Trigonal ZrMoSeTe3 from first principles

This crystal was derived from TiMoSeTe3 (P3m1; itself made from Mo2SeTe3 by substitution) by replacing Ti by Zr.

rev-vdW-DF2: plane-wave DFT (VASP), gave the structure
rSCAN: meta-GGA DFT (VASP), at the rev-vdW-DF2 geometry

Computing times, on virtual CPUs of a shared server
Method | k-points | One run
rev-vdW-DF2 (VASP) | 11×11×3 | 2.3 min on 2 CPUs
rSCAN (VASP) | 11×11×3 | 7.1 min on 1 CPU
One run is the wall time to compute the 6-atom cell from scratch, at fixed geometry with those k-points, plus any analysis of its bands, orbitals and charges, which differs between methods.

The density of states is a broadened average over interpolated bands, and can be 20% or more from the value at the Fermi level itself.

The crystal is trigonal (P3m1). Its primitive cell in JSON:
{"lattice_angstrom": [[3.6611, 0.0, 0.0], [-1.8305, 3.1706, 0.0], [0.0, 0.0, 13.6442]], "species": ["Zr", "Se", "Mo", "Te", "Te", "Te"], "fractional": [[0.6667, 0.3333, 0.237], [0.0, 0.0, 0.1175], [0.0, 0.0, 0.754], [0.6667, 0.3333, 0.8837], [0.6667, 0.3333, 0.6246], [0.0, 0.0, 0.3834]]}

Property | Method and value
Formation energy (eV/atom) | rev-vdW-DF2 gives −0.608
Volume per atom (Å³) | rev-vdW-DF2 gives 26.40
Density of states at E_F (states/eV per atom) | rev-vdW-DF2 gives 0.31, rSCAN gives 0.23

It has no band gap in rev-vdW-DF2, and the states at the Fermi level are mainly Zr d and Te p.